Relaxed structures: Zr4SSe7

Biaxial strain was applied to a sheet of Zr4SSe7 in its plane. Positive strain is tensile. Only the atoms relaxed in the strained cells.

A sheet of Zr4SSe7, -1.5% biaxial strain in its plane, relaxed in PBE:
12
Lattice="0 3.7356 0 -12.8989 0 0 0 0 16.3108" pbc="T T F"
Se -5.392 0 6.511
Se -2.136 1.868 6.525
Se -11.821 0 6.573
Se -8.607 1.868 6.566
Zr -3.245 0 8.144
Zr -9.667 0 8.19
Zr -6.425 1.868 8.151
Zr -0.01 1.868 8.172
S -4.286 1.868 9.547
Se -7.489 0 9.774
Se -1.113 0 9.775
Se -10.755 1.868 9.792

A sheet of Zr4SSe7, +1.5% biaxial strain in its plane, relaxed in PBE:
12
Lattice="0 3.8494 0 -13.2917 0 0 0 0 16.3108" pbc="T T F"
Se -12.18 0 6.617
Se -5.555 0 6.567
Se -8.86 1.925 6.618
Se -2.208 1.925 6.578
Zr -9.962 0 8.185
Zr -3.347 0 8.154
Zr -6.618 1.925 8.161
Zr -0.013 1.925 8.162
S -4.416 1.925 9.501
Se -7.722 0 9.725
Se -1.14 0 9.719
Se -11.084 1.925 9.734

A sheet of Zr4SSe7, +3% biaxial strain in its plane, relaxed in PBE:
12
Lattice="0 3.9063 0 -13.4882 0 0 0 0 16.3108" pbc="T T F"
Se -12.362 0 6.64
Se -5.638 0 6.596
Se -8.987 1.953 6.645
Se -2.244 1.953 6.605
Zr -10.108 0 8.182
Zr -3.397 0 8.157
Zr -6.712 1.953 8.166
Zr -0.013 1.953 8.158
S -4.481 1.953 9.476
Se -7.839 0 9.7
Se -1.156 0 9.691
Se -11.249 1.953 9.705
